Computed properties of Au4Sn3Sb (I4/mmm)

The starting structure is a calculated one from the Alexandria database (agm006013022).

Structure relaxed by r2SCAN in the program VASP. Relaxed separately: PBEsol (VASP) and the machine-learned potential PET-OMat-S.

Computing times, on virtual CPUs of a shared AMD EPYC server
Method | k-points | One run
r2SCAN (VASP) | 10×10×10 | not given
r2SCAN (GPAW) | 10×10×10 | 11 min on 8 CPUs
PBEsol (VASP) | 10×10×10 | not given
SCAN (VASP) | 10×10×10 | not given
PET-OMat-S | n/a | under 1 s on 1 CPU
One run is the wall time to compute the 8-atom cell from scratch, at fixed geometry with those k-points, plus any analysis of its bands, orbitals and charges, which differs between methods.

A machine-learned potential finds that this structure, once disturbed, distorts and gains at least 41 meV per atom. The density of states is a broadened average over interpolated bands, and can be 20% or more from the value at the Fermi level itself.

Property | r2SCAN | PBEsol | PET-OMat-S
Formation energy (eV/atom) | −0.084 | −0.131 | −0.113
Volume per atom (Å³) | 23.08 | 22.52 | 24.02
Density of states at E_F (states/eV per atom) | 0.43 | 0.44 | n/a

It has no band gap in r2SCAN.

At 0 K, PET-OMat-S finds almost no stiffness against one strain.

The crystal is tetragonal (I4/mmm). Its primitive cell in JSON:
{"lattice_angstrom": [[-2.8476, 2.8476, 5.6932], [2.8476, -2.8476, 5.6932], [2.8476, 2.8476, -5.6932]], "species": ["Sn", "Sn", "Sn", "Sb", "Au", "Au", "Au", "Au"], "fractional": [[0.0, 0.0, 0.0], [0.75, 0.25, 0.5], [0.25, 0.75, 0.5], [0.5, 0.5, 0.0], [0.5, 0.0, 0.5], [0.0, 0.5, 0.5], [0.2477, 0.2477, 0.0], [0.7523, 0.7523, 0.0]]}